Relaxed structures: Zn5S4Te

In Zn5S4Te, every Zn atom was replaced by Mg or Hg. Each began in the structure of Zn5S4Te, and the atoms and the lattice relaxed within its symmetry.

Zn5S4Te (R3m), relaxed in vdW-DF2 (VASP):
{"group": "R3m", "cell": {"a": 4.054, "c": 49.826}, "sites": [["S", "3a", 0, 0, 0.0486], ["S", "3a", 0, 0, 0.3183], ["S", "3a", 0, 0, 0.7789], ["S", "3a", 0, 0, 0.921], ["Te", "3a", 0, 0, 0.5158], ["Zn", "3a", 0, 0, 0.0002], ["Zn", "3a", 0, 0, 0.2697], ["Zn", "3a", 0, 0, 0.4609], ["Zn", "3a", 0, 0, 0.7304], ["Zn", "3a", 0, 0, 0.8729]]}

Zn5S4Te (R3m), relaxed in r2SCAN+D3(BJ)-ATM (our DFT code):
{"group": "R3m", "cell": {"a": 3.898, "c": 47.877}, "sites": [["S", "3a", 0, 0, 0.0487], ["S", "3a", 0, 0, 0.3183], ["S", "3a", 0, 0, 0.7791], ["S", "3a", 0, 0, 0.9211], ["Te", "3a", 0, 0, 0.5157], ["Zn", "3a", 0, 0, 0], ["Zn", "3a", 0, 0, 0.2695], ["Zn", "3a", 0, 0, 0.4608], ["Zn", "3a", 0, 0, 0.7304], ["Zn", "3a", 0, 0, 0.8731]]}

Zn5S4Te (R3m), relaxed in HISS+SOC (our DFT code):
{"group": "R3m", "cell": {"a": 3.911, "c": 48.076}, "sites": [["S", "3a", 0, 0, 0.0487], ["S", "3a", 0, 0, 0.3183], ["S", "3a", 0, 0, 0.7791], ["S", "3a", 0, 0, 0.921], ["Te", "3a", 0, 0, 0.5157], ["Zn", "3a", 0, 0, 0], ["Zn", "3a", 0, 0, 0.2695], ["Zn", "3a", 0, 0, 0.4609], ["Zn", "3a", 0, 0, 0.7304], ["Zn", "3a", 0, 0, 0.873]]}

Zn5S4Te (R3m), relaxed in PBEsol+D3(BJ) (SIESTA):
{"group": "R3m", "cell": {"a": 3.874, "c": 47.689}, "sites": [["S", "3a", 0, 0, 0.0784], ["S", "3a", 0, 0, 0.2212], ["S", "3a", 0, 0, 0.6816], ["S", "3a", 0, 0, 0.9514], ["Te", "3a", 0, 0, 0.4847], ["Zn", "3a", 0, 0, 0], ["Zn", "3a", 0, 0, 0.1263], ["Zn", "3a", 0, 0, 0.2698], ["Zn", "3a", 0, 0, 0.5397], ["Zn", "3a", 0, 0, 0.7303]]}

Mg5S4Te (R3m), relaxed in r2SCAN (our DFT code):
{"group": "R3m", "cell": {"a": 4.114, "c": 50.438}, "sites": [["Mg", "3a", 0, 0, 0.2702], ["Mg", "3a", 0, 0, 0.4601], ["Mg", "3a", 0, 0, 0.73], ["Mg", "3a", 0, 0, 0.8734], ["Mg", "3a", 0, 0, 0.9998], ["S", "3a", 0, 0, 0.0485], ["S", "3a", 0, 0, 0.3186], ["S", "3a", 0, 0, 0.7787], ["S", "3a", 0, 0, 0.9221], ["Te", "3a", 0, 0, 0.5154]]}

Mg5S4Te (R3m), relaxed in r2SCAN+D3(BJ)-ATM (our DFT code):
{"group": "R3m", "cell": {"a": 4.096, "c": 50.218}, "sites": [["Mg", "3a", 0, 0, 0.0002], ["Mg", "3a", 0, 0, 0.1265], ["Mg", "3a", 0, 0, 0.27], ["Mg", "3a", 0, 0, 0.5399], ["Mg", "3a", 0, 0, 0.7298], ["S", "3a", 0, 0, 0.0779], ["S", "3a", 0, 0, 0.2213], ["S", "3a", 0, 0, 0.6813], ["S", "3a", 0, 0, 0.9515], ["Te", "3a", 0, 0, 0.4847]]}

Mg5S4Te (R3m), relaxed in HISS+SOC (our DFT code):
{"group": "R3m", "cell": {"a": 4.103, "c": 50.334}, "sites": [["Mg", "3a", 0, 0, 0.0002], ["Mg", "3a", 0, 0, 0.1265], ["Mg", "3a", 0, 0, 0.27], ["Mg", "3a", 0, 0, 0.5399], ["Mg", "3a", 0, 0, 0.7298], ["S", "3a", 0, 0, 0.0779], ["S", "3a", 0, 0, 0.2214], ["S", "3a", 0, 0, 0.6814], ["S", "3a", 0, 0, 0.9516], ["Te", "3a", 0, 0, 0.4846]]}

Mg5S4Te (R3m), relaxed in PBEsol+D3(BJ) (SIESTA):
{"group": "R3m", "cell": {"a": 4.098, "c": 50.024}, "sites": [["Mg", "3a", 0, 0, 0.2702], ["Mg", "3a", 0, 0, 0.4599], ["Mg", "3a", 0, 0, 0.7297], ["Mg", "3a", 0, 0, 0.8736], ["Mg", "3a", 0, 0, 0.9995], ["S", "3a", 0, 0, 0.0485], ["S", "3a", 0, 0, 0.3189], ["S", "3a", 0, 0, 0.7787], ["S", "3a", 0, 0, 0.9225], ["Te", "3a", 0, 0, 0.5152]]}

Hg5S4Te (R3m), relaxed in vdW-DF2 (VASP):
{"group": "R3m", "cell": {"a": 4.471, "c": 55.185}, "sites": [["Hg", "3a", 0, 0, 0.1271], ["Hg", "3a", 0, 0, 0.2696], ["Hg", "3a", 0, 0, 0.5389], ["Hg", "3a", 0, 0, 0.7303], ["Hg", "3a", 0, 0, 0.9999], ["S", "3a", 0, 0, 0.0792], ["S", "3a", 0, 0, 0.2207], ["S", "3a", 0, 0, 0.6817], ["S", "3a", 0, 0, 0.9512], ["Te", "3a", 0, 0, 0.4847]]}

Hg5S4Te (R3m), relaxed in r2SCAN+D3(BJ)-ATM (our DFT code):
{"group": "R3m", "cell": {"a": 4.259, "c": 52.427}, "sites": [["Hg", "3a", 0, 0, 0.2694], ["Hg", "3a", 0, 0, 0.4613], ["Hg", "3a", 0, 0, 0.7304], ["Hg", "3a", 0, 0, 0.8729], ["Hg", "3a", 0, 0, 0], ["S", "3a", 0, 0, 0.0489], ["S", "3a", 0, 0, 0.3183], ["S", "3a", 0, 0, 0.7794], ["S", "3a", 0, 0, 0.9209], ["Te", "3a", 0, 0, 0.5153]]}

Hg5S4Te (R3m), relaxed in HISS+SOC (our DFT code):
{"group": "R3m", "cell": {"a": 4.225, "c": 52.088}, "sites": [["Hg", "3a", 0, 0, 0], ["Hg", "3a", 0, 0, 0.1273], ["Hg", "3a", 0, 0, 0.2695], ["Hg", "3a", 0, 0, 0.5386], ["Hg", "3a", 0, 0, 0.7306], ["S", "3a", 0, 0, 0.0793], ["S", "3a", 0, 0, 0.2205], ["S", "3a", 0, 0, 0.6818], ["S", "3a", 0, 0, 0.9511], ["Te", "3a", 0, 0, 0.4846]]}

Hg5S4Te (R3m), relaxed in PBEsol+D3(BJ) (SIESTA):
{"group": "R3m", "cell": {"a": 4.223, "c": 51.58}, "sites": [["Hg", "3a", 0, 0, 0.2693], ["Hg", "3a", 0, 0, 0.4606], ["Hg", "3a", 0, 0, 0.7301], ["Hg", "3a", 0, 0, 0.873], ["Hg", "3a", 0, 0, 0.9998], ["S", "3a", 0, 0, 0.0491], ["S", "3a", 0, 0, 0.3186], ["S", "3a", 0, 0, 0.7796], ["S", "3a", 0, 0, 0.9214], ["Te", "3a", 0, 0, 0.5151]]}
